Relaxed structures: In2PSb

One point defect at a time was put into In2PSb: In vacancy (next to 1 P and 3 Sb); Sb-on-In antisite (next to 3 P and 1 Sb); P-on-Sb antisite. The perfect cell has 36 atoms. Its lattice was held, and the atoms relaxed.

A neutral In vacancy (next to 1 P and 3 Sb) in In2PSb (P3m1), 36-atom cell, relaxed in PBEsol (VASP):
{"group": "R3m", "cell": {"a": 13.105, "c": 21.659}, "sites": [["In", "3a", 0, 0, 0.5079], ["In", "3a", 0, 0, 0.8412], ["In", "9b", 0.1054, 0.2108, 0.3251], ["In", "9b", 0.1092, 0.5546, 0.3241], ["In", "9b", 0.1101, 0.2202, 0.9973], ["In", "18c", 0.0037, 0.3242, 0.1743], ["P", "3a", 0, 0, 0.2776], ["P", "3a", 0, 0, 0.6257], ["P", "3a", 0, 0, 0.9576], ["P", "18c", 0.003, 0.3354, 0.9595], ["Sb", "9b", 0.0852, 0.1703, 0.1285], ["Sb", "9b", 0.1085, 0.5542, 0.4553], ["Sb", "9b", 0.1089, 0.5545, 0.1238]]}

A neutral Sb-on-In antisite (next to 3 P and 1 Sb) in In2PSb (P3m1), 36-atom cell, relaxed in PBEsol (VASP):
{"group": "R3m", "cell": {"a": 13.105, "c": 21.659}, "sites": [["In", "3a", 0, 0, 0.4363], ["In", "3a", 0, 0, 0.7755], ["In", "9b", 0.2202, 0.4405, 0.621], ["In", "9b", 0.2205, 0.1102, 0.6198], ["In", "9b", 0.2217, 0.4435, 0.9498], ["In", "18c", 0.0006, 0.3381, 0.1044], ["P", "9b", 0.2143, 0.4287, 0.7382], ["P", "9b", 0.2202, 0.1101, 0.7374], ["P", "9b", 0.2215, 0.1107, 0.4015], ["Sb", "3a", 0, 0, 0.0963], ["Sb", "3a", 0, 0, 0.2309], ["Sb", "3a", 0, 0, 0.5669], ["Sb", "3a", 0, 0, 0.907], ["Sb", "18c", 0.0018, 0.3351, 0.2346]]}

A neutral P-on-Sb antisite in In2PSb (P3m1), 36-atom cell, relaxed in PBEsol (VASP):
{"group": "R3m", "cell": {"a": 13.105, "c": 21.659}, "sites": [["In", "3a", 0, 0, 0.1137], ["In", "3a", 0, 0, 0.4374], ["In", "3a", 0, 0, 0.771], ["In", "9b", 0.2078, 0.1039, 0.2805], ["In", "9b", 0.2204, 0.1102, 0.9546], ["In", "9b", 0.2221, 0.1111, 0.6185], ["In", "18c", 0.0001, 0.3314, 0.4374], ["P", "3a", 0, 0, 0.2354], ["P", "9b", 0.2198, 0.1099, 0.3998], ["P", "9b", 0.2205, 0.1103, 0.0731], ["P", "9b", 0.222, 0.111, 0.7365], ["Sb", "3a", 0, 0, 0.5677], ["Sb", "3a", 0, 0, 0.9016], ["Sb", "18c", 0.0012, 0.3339, 0.9017]]}
